Relaxed structures: CsCd4P2As

In CsCd4P2As, every Cd atom was replaced by Ca or Zn. Each began in the structure of CsCd4P2As, and the atoms and the lattice relaxed within its symmetry.

CsCd4P2As (P4/mmm), relaxed in r2SCAN+D3(BJ) (our DFT code):
{"group": "P4/mmm", "cell": {"a": 4.436, "c": 10.691}, "sites": [["As", "1b", 0, 0, 0.5], ["Cd", "4i", 0, 0.5, 0.3334], ["Cs", "1a", 0, 0, 0], ["P", "2h", 0.5, 0.5, 0.2032]]}

CsCd4P2As (P4/mmm), relaxed in LDA (CP2K):
{"group": "P4/mmm", "cell": {"a": 4.381, "c": 10.443}, "sites": [["As", "1b", 0, 0, 0.5], ["Cd", "4i", 0, 0.5, 0.3313], ["Cs", "1a", 0, 0, 0], ["P", "2h", 0.5, 0.5, 0.1959]]}

CsCa4P2As (P4/mmm), unstable to distortion according to a learned potential, relaxed in r2SCAN+D3(BJ) (our DFT code):
{"group": "P4/mmm", "cell": {"a": 4.978, "c": 11.002}, "sites": [["As", "1b", 0, 0, 0.5], ["Ca", "4i", 0, 0.5, 0.3365], ["Cs", "1a", 0, 0, 0], ["P", "2h", 0.5, 0.5, 0.2245]]}

CsCa4P2As (P4/mmm), unstable to distortion according to a learned potential, relaxed in HSE06 (our DFT code):
{"group": "P4/mmm", "cell": {"a": 5.021, "c": 11.258}, "sites": [["As", "1b", 0, 0, 0.5], ["Ca", "4i", 0, 0.5, 0.3387], ["Cs", "1a", 0, 0, 0], ["P", "2h", 0.5, 0.5, 0.2306]]}

CsCa4P2As (P4/mmm), unstable to distortion according to a learned potential, relaxed in LDA (CP2K):
{"group": "P4/mmm", "cell": {"a": 4.922, "c": 10.728}, "sites": [["As", "1b", 0, 0, 0.5], ["Ca", "4i", 0, 0.5, 0.3352], ["Cs", "1a", 0, 0, 0], ["P", "2h", 0.5, 0.5, 0.2207]]}

CsZn4P2As (P4/mmm), relaxed in LDA (CP2K):
{"group": "P4/mmm", "cell": {"a": 4.024, "c": 10.248}, "sites": [["As", "1b", 0, 0, 0.5], ["Cs", "1a", 0, 0, 0], ["P", "2h", 0.5, 0.5, 0.2166], ["Zn", "4i", 0, 0.5, 0.341]]}

CsZn4P2As (P4/mmm), held on the lattice of CsCd4P2As, relaxed in r2SCAN (our DFT code):
{"group": "P4/mmm", "cell": {"a": 4.47, "c": 10.83}, "sites": [["As", "1b", 0, 0, 0.5], ["Cs", "1a", 0, 0, 0], ["P", "2h", 0.5, 0.5, 0.2531], ["Zn", "4i", 0, 0.5, 0.3555]]}

CsZn4P2As (P4/mmm), held on the lattice of CsCd4P2As, relaxed in PBEsol (our DFT code):
{"group": "P4/mmm", "cell": {"a": 4.413, "c": 10.611}, "sites": [["As", "1b", 0, 0, 0.5], ["Cs", "1a", 0, 0, 0], ["P", "2h", 0.5, 0.5, 0.249], ["Zn", "4i", 0, 0.5, 0.3548]]}

CsZn4P2As (P4/mmm), held on the lattice of CsCd4P2As, relaxed in r2SCAN+D3(BJ) (our DFT code):
{"group": "P4/mmm", "cell": {"a": 4.438, "c": 10.682}, "sites": [["As", "1b", 0, 0, 0.5], ["Cs", "1a", 0, 0, 0], ["P", "2h", 0.5, 0.5, 0.2493], ["Zn", "4i", 0, 0.5, 0.3539]]}

CsZn4P2As (P4/mmm), held on the lattice of CsCd4P2As, relaxed in HSE06 (our DFT code):
{"group": "P4/mmm", "cell": {"a": 4.484, "c": 10.877}, "sites": [["As", "1b", 0, 0, 0.5], ["Cs", "1a", 0, 0, 0], ["P", "2h", 0.5, 0.5, 0.2503], ["Zn", "4i", 0, 0.5, 0.3538]]}

CsZn4P2As (P4/mmm), held on the lattice of CsCd4P2As, relaxed in LDA (CP2K):
{"group": "P4/mmm", "cell": {"a": 4.384, "c": 10.428}, "sites": [["As", "1b", 0, 0, 0.5], ["Cs", "1a", 0, 0, 0], ["P", "2h", 0.5, 0.5, 0.247], ["Zn", "4i", 0, 0.5, 0.3545]]}
